Relaxed structures: TaW7

In TaW7, one Ta atom in 8 was replaced by Zr or Hf. All runs used one cell of 64 atoms, in which the atoms and the lattice relaxed.

TaW7 (Pm-3), relaxed in r2SCAN:
{"group": "Pm-3", "cell": {"a": 5.08}, "sites": [["Ta", "1a", 0, 0, 0], ["W", "1b", 0.5, 0.5, 0.5], ["W", "6g", 0, 0.2506, 0.5]]}

TaW7 (Pm-3), relaxed in r2SCAN+SOC:
{"group": "Pm-3", "cell": {"a": 5.081}, "sites": [["Ta", "1a", 0, 0, 0], ["W", "1b", 0.5, 0.5, 0.5], ["W", "6g", 0, 0.2505, 0.5]]}

TaW7 (Pm-3), relaxed in HSEsol:
{"group": "Pm-3", "cell": {"a": 5.042}, "sites": [["Ta", "1a", 0, 0, 0], ["W", "1b", 0.5, 0.5, 0.5], ["W", "6g", 0, 0.2506, 0.5]]}

TaW7 (Pm-3), relaxed in HSE06:
{"group": "Pm-3", "cell": {"a": 5.071}, "sites": [["Ta", "1a", 0, 0, 0], ["W", "1b", 0.5, 0.5, 0.5], ["W", "6g", 0, 0.2506, 0.5]]}

Zr substituting for Ta in TaW7 (Pm-3), 1 in 8, relaxed in r2SCAN:
{"group": "Pm-3", "cell": {"a": 10.171}, "sites": [["Ta", "1b", 0.5, 0.5, 0.5], ["Ta", "3c", 0, 0.5, 0.5], ["Ta", "3d", 0, 0, 0.5], ["W", "8i", 0.25, 0.25, 0.25], ["W", "12j", 0, 0.2504, 0.375], ["W", "12j", 0, 0.2532, 0.1259], ["W", "12k", 0.1254, 0.5, 0.2501], ["W", "12k", 0.2501, 0.3746, 0.5], ["Zr", "1a", 0, 0, 0]]}

Zr substituting for Ta in TaW7 (Pm-3), 1 in 8, relaxed in PBEsol:
{"group": "Pm-3", "cell": {"a": 10.125}, "sites": [["Ta", "1b", 0.5, 0.5, 0.5], ["Ta", "3c", 0, 0.5, 0.5], ["Ta", "3d", 0, 0, 0.5], ["W", "8i", 0.25, 0.25, 0.25], ["W", "12j", 0, 0.2504, 0.375], ["W", "12j", 0, 0.253, 0.1258], ["W", "12k", 0.1254, 0.5, 0.2501], ["W", "12k", 0.2501, 0.3747, 0.5], ["Zr", "1a", 0, 0, 0]]}

Zr substituting for Ta in TaW7 (Pm-3), 1 in 8, relaxed in HSEsol:
{"group": "Pm-3", "cell": {"a": 10.093}, "sites": [["Ta", "1b", 0.5, 0.5, 0.5], ["Ta", "3c", 0, 0.5, 0.5], ["Ta", "3d", 0, 0, 0.5], ["W", "8i", 0.25, 0.25, 0.25], ["W", "12j", 0, 0.2505, 0.3751], ["W", "12j", 0, 0.2528, 0.1258], ["W", "12k", 0.1254, 0.5, 0.2501], ["W", "12k", 0.2501, 0.3746, 0.5], ["Zr", "1a", 0, 0, 0]]}

Zr substituting for Ta in TaW7 (Pm-3), 1 in 8, relaxed in HSE06:
{"group": "Pm-3", "cell": {"a": 10.151}, "sites": [["Ta", "1b", 0.5, 0.5, 0.5], ["Ta", "3c", 0, 0.5, 0.5], ["Ta", "3d", 0, 0, 0.5], ["W", "8i", 0.25, 0.25, 0.25], ["W", "12j", 0, 0.2504, 0.3751], ["W", "12j", 0, 0.2531, 0.1258], ["W", "12k", 0.1254, 0.5, 0.2501], ["W", "12k", 0.2501, 0.3746, 0.5], ["Zr", "1a", 0, 0, 0]]}

Hf substituting for Ta in TaW7 (Pm-3), 1 in 8, relaxed in r2SCAN:
{"group": "Pm-3", "cell": {"a": 10.168}, "sites": [["Hf", "1a", 0, 0, 0], ["Ta", "1b", 0.5, 0.5, 0.5], ["Ta", "3c", 0, 0.5, 0.5], ["Ta", "3d", 0, 0, 0.5], ["W", "8i", 0.25, 0.25, 0.25], ["W", "12j", 0, 0.2503, 0.375], ["W", "12j", 0, 0.2523, 0.1258], ["W", "12k", 0.1253, 0.5, 0.2501], ["W", "12k", 0.2501, 0.3746, 0.5]]}

Hf substituting for Ta in TaW7 (Pm-3), 1 in 8, relaxed in PBEsol:
{"group": "Pm-3", "cell": {"a": 10.123}, "sites": [["Hf", "1a", 0, 0, 0], ["Ta", "1b", 0.5, 0.5, 0.5], ["Ta", "3c", 0, 0.5, 0.5], ["Ta", "3d", 0, 0, 0.5], ["W", "8i", 0.25, 0.25, 0.25], ["W", "12j", 0, 0.2503, 0.375], ["W", "12j", 0, 0.2522, 0.1257], ["W", "12k", 0.1253, 0.5, 0.2501], ["W", "12k", 0.2501, 0.3746, 0.5]]}

Hf substituting for Ta in TaW7 (Pm-3), 1 in 8, relaxed in r2SCAN+SOC:
{"group": "Pm-3", "cell": {"a": 10.169}, "sites": [["Hf", "1a", 0, 0, 0], ["Ta", "1b", 0.5, 0.5, 0.5], ["Ta", "3c", 0, 0.5, 0.5], ["Ta", "3d", 0, 0, 0.5], ["W", "8i", 0.25, 0.25, 0.25], ["W", "12j", 0, 0.2503, 0.3751], ["W", "12j", 0, 0.2525, 0.1257], ["W", "12k", 0.1253, 0.5, 0.2501], ["W", "12k", 0.2501, 0.3746, 0.5]]}

Hf substituting for Ta in TaW7 (Pm-3), 1 in 8, relaxed in HSEsol:
{"group": "Pm-3", "cell": {"a": 10.091}, "sites": [["Hf", "1a", 0, 0, 0], ["Ta", "1b", 0.5, 0.5, 0.5], ["Ta", "3c", 0, 0.5, 0.5], ["Ta", "3d", 0, 0, 0.5], ["W", "8i", 0.25, 0.25, 0.25], ["W", "12j", 0, 0.2503, 0.3751], ["W", "12j", 0, 0.2523, 0.1258], ["W", "12k", 0.1253, 0.5, 0.2501], ["W", "12k", 0.25, 0.3746, 0.5]]}

Hf substituting for Ta in TaW7 (Pm-3), 1 in 8, relaxed in HSE06:
{"group": "Pm-3", "cell": {"a": 10.15}, "sites": [["Hf", "1a", 0, 0, 0], ["Ta", "1b", 0.5, 0.5, 0.5], ["Ta", "3c", 0, 0.5, 0.5], ["Ta", "3d", 0, 0, 0.5], ["W", "8i", 0.25, 0.25, 0.25], ["W", "12j", 0, 0.2503, 0.3751], ["W", "12j", 0, 0.2525, 0.1258], ["W", "12k", 0.1253, 0.5, 0.2501], ["W", "12k", 0.25, 0.3746, 0.5]]}
